Relaxed structures: Ta12GeSe23

A second Ge atom was put on Se sites at different distances from the first, in Ge-doped TaSe2. All runs used one cell of 36 atoms, in which the atoms and the lattice relaxed.

Ta12GeSe23 (P31m), relaxed in r2SCAN+D3(BJ):
{"group": "P31m", "cell": {"a": 6.014, "c": 25.386}, "sites": [["Ge", "1a", 0, 0, 0.4474], ["Se", "1a", 0, 0, 0.5531], ["Se", "2b", "1/3", "2/3", 0.4316], ["Se", "2b", "1/3", "2/3", 0.5668], ["Se", "3c", 0, 0.3333, 0.0652], ["Se", "3c", 0, 0.3333, 0.9352], ["Se", "3c", 0, 0.6658, 0.1861], ["Se", "3c", 0, 0.6663, 0.8145], ["Se", "3c", 0, 0.6676, 0.6846], ["Se", "3c", 0, 0.6684, 0.316], ["Ta", "1a", 0, 0, 0.0002], ["Ta", "1a", 0, 0, 0.2502], ["Ta", "1a", 0, 0, 0.75], ["Ta", "2b", "1/3", "2/3", 0.0002], ["Ta", "2b", "1/3", "2/3", 0.2509], ["Ta", "2b", "1/3", "2/3", 0.7497], ["Ta", "3c", 0, 0.3666, 0.4986]]}

Ta12GeSe23 (P31m), relaxed in rVV10:
{"group": "P31m", "cell": {"a": 6.098, "c": 25.54}, "sites": [["Ge", "1a", 0, 0, 0.4455], ["Se", "1a", 0, 0, 0.5541], ["Se", "2b", "1/3", "2/3", 0.4307], ["Se", "2b", "1/3", "2/3", 0.568], ["Se", "3c", 0, 0.3333, 0.0662], ["Se", "3c", 0, 0.3333, 0.9343], ["Se", "3c", 0, 0.6657, 0.1847], ["Se", "3c", 0, 0.6662, 0.8158], ["Se", "3c", 0, 0.6678, 0.684], ["Se", "3c", 0, 0.6688, 0.3164], ["Ta", "1a", 0, 0, 0.0002], ["Ta", "1a", 0, 0, 0.2496], ["Ta", "1a", 0, 0, 0.7505], ["Ta", "2b", "1/3", "2/3", 0.0002], ["Ta", "2b", "1/3", "2/3", 0.2504], ["Ta", "2b", "1/3", "2/3", 0.7501], ["Ta", "3c", 0, 0.3668, 0.4988]]}

Ta6GeSe11 (P-62m), close pair, relaxed in r2SCAN+D3(BJ):
{"group": "P-62m", "cell": {"a": 6.008, "c": 25.358}, "sites": [["Ge", "2e", 0, 0, 0.4453], ["Se", "4h", "1/3", "2/3", 0.4322], ["Se", "6i", 0, 0.3333, 0.0651], ["Se", "6i", 0, 0.6659, 0.186], ["Se", "6i", 0, 0.6682, 0.3162], ["Ta", "1a", 0, 0, 0], ["Ta", "2c", "1/3", "2/3", 0], ["Ta", "2e", 0, 0, 0.2504], ["Ta", "3g", 0, 0.3611, 0.5], ["Ta", "4h", "1/3", "2/3", 0.251]]}

Ta6GeSe11 (P-62m), close pair, relaxed in rVV10:
{"group": "P-62m", "cell": {"a": 6.089, "c": 25.552}, "sites": [["Ge", "2e", 0, 0, 0.4436], ["Se", "4h", "1/3", "2/3", 0.4311], ["Se", "6i", 0, 0.3333, 0.066], ["Se", "6i", 0, 0.6659, 0.1845], ["Se", "6i", 0, 0.6683, 0.3163], ["Ta", "1a", 0, 0, 0], ["Ta", "2c", "1/3", "2/3", 0], ["Ta", "2e", 0, 0, 0.2496], ["Ta", "3g", 0, 0.3623, 0.5], ["Ta", "4h", "1/3", "2/3", 0.2503]]}

Ta6GeSe11 (P31m), middle pair, relaxed in r2SCAN+D3(BJ):
{"group": "P31m", "cell": {"a": 5.955, "c": 25.272}, "sites": [["Ge", "2b", "1/3", "2/3", 0.4263], ["Se", "1a", 0, 0, 0.4311], ["Se", "1a", 0, 0, 0.5637], ["Se", "2b", "1/3", "2/3", 0.5617], ["Se", "3c", 0, 0.3333, 0.9359], ["Se", "3c", 0, 0.3334, 0.0673], ["Se", "3c", 0, 0.6653, 0.3189], ["Se", "3c", 0, 0.6664, 0.684], ["Se", "3c", 0, 0.6668, 0.8155], ["Se", "3c", 0, 0.6674, 0.1876], ["Ta", "1a", 0, 0, 0.0016], ["Ta", "1a", 0, 0, 0.2535], ["Ta", "1a", 0, 0, 0.7499], ["Ta", "2b", "1/3", "2/3", 0.0016], ["Ta", "2b", "1/3", "2/3", 0.2525], ["Ta", "2b", "1/3", "2/3", 0.7499], ["Ta", "3c", 0, 0.3299, 0.4962]]}

Ta6GeSe11 (P31m), middle pair, relaxed in rVV10:
{"group": "P31m", "cell": {"a": 6.03, "c": 25.607}, "sites": [["Ge", "2b", "1/3", "2/3", 0.4255], ["Se", "1a", 0, 0, 0.4314], ["Se", "1a", 0, 0, 0.5662], ["Se", "2b", "1/3", "2/3", 0.5643], ["Se", "3c", 0, 0.3333, 0.9349], ["Se", "3c", 0, 0.3334, 0.0674], ["Se", "3c", 0, 0.6649, 0.3176], ["Se", "3c", 0, 0.6663, 0.6844], ["Se", "3c", 0, 0.6668, 0.8169], ["Se", "3c", 0, 0.6677, 0.1852], ["Ta", "1a", 0, 0, 0.0011], ["Ta", "1a", 0, 0, 0.2518], ["Ta", "1a", 0, 0, 0.7508], ["Ta", "2b", "1/3", "2/3", 0.0012], ["Ta", "2b", "1/3", "2/3", 0.2506], ["Ta", "2b", "1/3", "2/3", 0.7508], ["Ta", "3c", 0, 0.3294, 0.4982]]}

Ta6GeSe11 (P3), far pair, relaxed in r2SCAN+D3(BJ):
{"group": "P3", "cell": {"a": 5.972, "c": 24.994}, "sites": [["Ge", "1a", 0, 0, 0.43], ["Ge", "1b", "1/3", "2/3", 0.5697], ["Se", "1a", 0, 0, 0.5649], ["Se", "1b", "1/3", "2/3", 0.435], ["Se", "1c", "2/3", "1/3", 0.4336], ["Se", "1c", "2/3", "1/3", 0.5663], ["Se", "3d", 0.0001, 0.3334, 0.9337], ["Se", "3d", 0.0009, 0.671, 0.32], ["Se", "3d", 0.0042, 0.6675, 0.68], ["Se", "3d", 0.3333, 0, 0.0663], ["Se", "3d", 0.3337, 0.3316, 0.8124], ["Se", "3d", 0.3354, 0.335, 0.1876], ["Ta", "1a", 0, 0, 0], ["Ta", "1a", 0, 0, 0.2522], ["Ta", "1a", 0, 0, 0.7462], ["Ta", "1b", "1/3", "2/3", 0], ["Ta", "1b", "1/3", "2/3", 0.2538], ["Ta", "1b", "1/3", "2/3", 0.7478], ["Ta", "1c", "2/3", "1/3", 0], ["Ta", "1c", "2/3", "1/3", 0.2541], ["Ta", "1c", "2/3", "1/3", 0.7459], ["Ta", "3d", 0.3345, 0.0013, 0.4999]]}

Ta6GeSe11 (P3), far pair, relaxed in rVV10:
{"group": "P3", "cell": {"a": 6.048, "c": 25.37}, "sites": [["Ge", "1a", 0, 0, 0.4278], ["Ge", "1b", "1/3", "2/3", 0.5721], ["Se", "1a", 0, 0, 0.5659], ["Se", "1b", "1/3", "2/3", 0.434], ["Se", "1c", "2/3", "1/3", 0.4333], ["Se", "1c", "2/3", "1/3", 0.5667], ["Se", "3d", 0, 0.3333, 0.0667], ["Se", "3d", 0, 0.3334, 0.9333], ["Se", "3d", 0.0008, 0.6706, 0.3186], ["Se", "3d", 0.0039, 0.6675, 0.6814], ["Se", "3d", 0.3337, 0.3317, 0.8146], ["Se", "3d", 0.3353, 0.335, 0.1854], ["Ta", "1a", 0, 0, 0], ["Ta", "1a", 0, 0, 0.2504], ["Ta", "1a", 0, 0, 0.748], ["Ta", "1b", "1/3", "2/3", 0.2521], ["Ta", "1b", "1/3", "2/3", 0.7496], ["Ta", "1b", "1/3", "2/3", 0], ["Ta", "1c", "2/3", "1/3", 0.2523], ["Ta", "1c", "2/3", "1/3", 0.7477], ["Ta", "1c", "2/3", "1/3", 0], ["Ta", "3d", 0.0002, 0.3333, 0.5]]}
